Computed properties of SrZn2P4 (I4/mmm)

This crystal was modelled from SrPd2P4 (I4/mmm) by replacing Pd by Zn.

Our DFT code relaxed the cell in r2SCAN, with our DFT code's soft PAW datasets, plane waves to 500 eV, Gaussian smearing of 0.1 eV. A copy was also relaxed with PBEsol (our DFT code) and the machine-learned potential PET-MAD-S 1.6.

Computing times, on virtual CPUs of a shared AMD EPYC server
Method | k-points | One run
r2SCAN (our DFT code) | 8×8×8 | 42 s on 1 CPU
PBEsol (our DFT code) | 8×8×8 | 36 s on 1 CPU
mBEEF (VASP) | 8×8×8 | not given
LAK (VASP) | 8×8×8 | not given
HSE06 (our DFT code) | 7×7×7 | 38 s on 6 CPUs
PET-MAD-S 1.6 | n/a | under 1 s on 1 CPU
One run is the wall time to compute the 7-atom cell from scratch, at fixed geometry with those k-points, plus any analysis of its bands, orbitals and charges, which differs between methods.

The cell's proportions changed by 30% as it relaxed. A machine-learned potential finds that this structure, once disturbed, distorts and gains at least 100 meV per atom. The formation energy's elemental references include orthorhombic P. The density of states is a broadened average over interpolated bands, and can be 20% or more from the value at the Fermi level itself.

Tetragonal, I4/mmm (No. 139), with a = 6.535 Å, c = 6.790 Å
P 8j (0, 0.248, 1/2)
Sr 2a (0, 0, 0)
Zn 4d (0, 1/2, 1/4)

Method | Formation energy (eV/atom) | Volume per atom (Å³) | Density of states at E_F (states/eV per atom) | Highest phonon at Γ (cm⁻¹)
r2SCAN | −0.318 | 20.71 | 0.27 | n/a
PBEsol | −0.280 | 20.34 | 0.27 | 404
PET-MAD-S 1.6 | −0.323 | 20.69 | n/a | 404

It has no band gap in r2SCAN. It has none in HSE06 either.

At 0 K, PBEsol finds it unstable, with imaginary vibration at the zone centre (down to 52i cm⁻¹).